Relaxed structures: VMo2

In VMo2, every Mo atom was replaced by Cr or W. Each began in the structure of VMo2, and the atoms and the lattice relaxed within its symmetry.

VCr2 (P21/m), relaxed in r2SCAN (VASP):
{"group": "P2_1/m", "cell": {"a": 2.493, "b": 4.059, "c": 7.004, "beta": 90.28}, "sites": [["Cr", "2e", 0.1713, 0.75, 0.9214], ["Cr", "2e", 0.4955, 0.75, 0.2419], ["V", "2e", 0.1706, 0.25, 0.4113]]}

VCr2 (P21/m), relaxed in PBEsol (VASP):
{"group": "P2_1/m", "cell": {"a": 2.478, "b": 4.042, "c": 6.975, "beta": 90.23}, "sites": [["Cr", "2e", 0.1703, 0.75, 0.9207], ["Cr", "2e", 0.4952, 0.75, 0.2431], ["V", "2e", 0.1689, 0.25, 0.412]]}

VW2 (P21/m), relaxed in PBEsol (VASP):
{"group": "P2_1/m", "cell": {"a": 2.704, "b": 4.378, "c": 7.516, "beta": 90.13}, "sites": [["V", "2e", 0.1668, 0.25, 0.4195], ["W", "2e", 0.1689, 0.75, 0.9129], ["W", "2e", 0.4977, 0.75, 0.2577]]}

VCr2 (P21/m), held on the lattice of VMo2, relaxed in r2SCAN (VASP):
{"group": "P2_1/m", "cell": {"a": 2.712, "b": 4.376, "c": 7.517, "beta": 90.41}, "sites": [["Cr", "2e", 0.1749, 0.75, 0.9243], ["Cr", "2e", 0.4923, 0.75, 0.2367], ["V", "2e", 0.175, 0.25, 0.4072]]}

VCr2 (P21/m), held on the lattice of VMo2, relaxed in PBEsol (VASP):
{"group": "P2_1/m", "cell": {"a": 2.687, "b": 4.345, "c": 7.47, "beta": 90.38}, "sites": [["Cr", "2e", 0.1738, 0.75, 0.9232], ["Cr", "2e", 0.4917, 0.75, 0.2384], ["V", "2e", 0.171, 0.25, 0.4086]]}
